Crystal record: SrCa2Cr2O7 (Cmcm)

The starting structure is that of Ca3Mn2O7 (Cmcm), with Mn replaced by Cr, and the Ca on one of its sites replaced by Sr.

VASP relaxed the atoms and the lattice in PBE+U, with PBE PAW potentials (O, Ca_pv, Cr_pv, Sr_sv), a 520 eV cutoff, Gaussian smearing of 0.05 eV, U = 3.7 eV on Cr d and 4×4×4 k-points along the computed cell's own vectors. r2SCAN was run once at that geometry, with no U, from the same starting spins. Its potential for Cr has the 3p shell in the core. The spins are collinear and spin–orbit coupling is left out, so no moment has an orbital part. An atom's moment is the part within a sphere round it, so the atoms' moments needn't add up to the cell's. In a test, such moments on V to Ni lay typically 0.2 to 0.4 μB from measured ordered moments. In a test, a search of spin orders like the one below ended with antiparallel spins for three in four known antiferromagnets, and with parallel ones for seven in eight ferromagnets.

Computing times, on virtual CPUs of a shared server
Method | k-points | Work | Runs | Total CPU time
PBE+U (VASP) | 4×4×4 | 1 cell of 24 atoms, relaxed | 13 | 18 h
r2SCAN (VASP) | 4×4×4 | 1 cell of 24 atoms, fixed geometry | 1 | 8.6 h
A total includes any relaxation, mostly from another method's geometry, and further runs for band edges, spin states, other properties or references, whose cells and meshes can differ.

The PBE+U formation energy is against the pure elements, each relaxed by the same method but with no U on Cr. It includes the fitted corrections of Wang et al. (2021) that the Materials Project uses: −0.687 eV for each O and −1.999 eV for each Cr. In a test on known compounds, such values lay typically 0.05 eV per atom from measured enthalpies, and over 0.18 in one case of ten. It doesn't show whether the crystal is stable against other compounds.

The crystal is orthorhombic (Cmcm). Its 24-atom cell in JSON:
{"lattice_angstrom": [[9.6007, -2.7603, 0.0], [9.6007, 2.7603, 0.0], [0.0, 0.0, 5.4335]], "species": ["O", "O", "O", "O", "O", "O", "O", "O", "O", "O", "O", "O", "O", "O", "Ca", "Ca", "Ca", "Ca", "Cr", "Cr", "Cr", "Cr", "Sr", "Sr"], "fractional": [[0.9012, 0.4972, 0.75], [0.5028, 0.0988, 0.75], [0.0988, 0.5028, 0.25], [0.4972, 0.9012, 0.25], [0.5932, 0.5932, 0.5], [0.4068, 0.4068, 0.0], [0.4068, 0.4068, 0.5], [0.5932, 0.5932, 0.0], [0.1104, 0.1104, 0.5], [0.8896, 0.8896, 0.0], [0.2142, 0.7858, 0.25], [0.7858, 0.2142, 0.75], [0.1104, 0.1104, 0.0], [0.8896, 0.8896, 0.5], [0.5479, 0.0851, 0.25], [0.9149, 0.4521, 0.25], [0.0851, 0.5479, 0.75], [0.4521, 0.9149, 0.75], [0.3512, 0.8535, 0.25], [0.1465, 0.6488, 0.25], [0.6488, 0.1465, 0.75], [0.8535, 0.3512, 0.75], [0.7485, 0.2515, 0.25], [0.2515, 0.7485, 0.75]]}

Spin moments in μB, in the same order of atoms:
PBE+U: 0.04 −0.04 0.04 −0.04 0.00 0.00 0.00 0.00 0.00 0.00 0.00 0.00 0.00 0.00 0.00 0.00 0.00 0.00 2.04 −2.04 2.04 −2.04 0.00 0.00
r2SCAN: 0.03 −0.03 0.03 −0.03 0.00 0.00 0.00 0.00 0.00 0.00 0.00 0.00 0.00 0.00 0.00 0.00 0.00 0.00 1.95 −1.95 1.95 −1.95 0.00 0.00

Net spin moment of the 24-atom cell: PBE+U gives 0.00 μB, r2SCAN gives 0.00 μB
Formation energy: PBE+U gives −2.733 eV/atom
Volume: PBE+U gives 12.00 Å³ per atom

In PBE+U the state given has antiparallel spins that cancel, and a gap at the computed k-points. Its spins started with sizes of 4 μB on Cr. The crystal was first relaxed from a start with parallel spins, and two other patterns of signs were then tried at that geometry. The lower lay 25 meV per atom of Cr below the first state, so it was relaxed in its turn and is the one given. The first had parallel spins, with a net moment of 8.00 μB for this cell. An order that wasn't tried may lie lower. The relaxation kept the symmetry of the atoms and their starting spins. Any distortions of under 0.02 Å were then averaged out.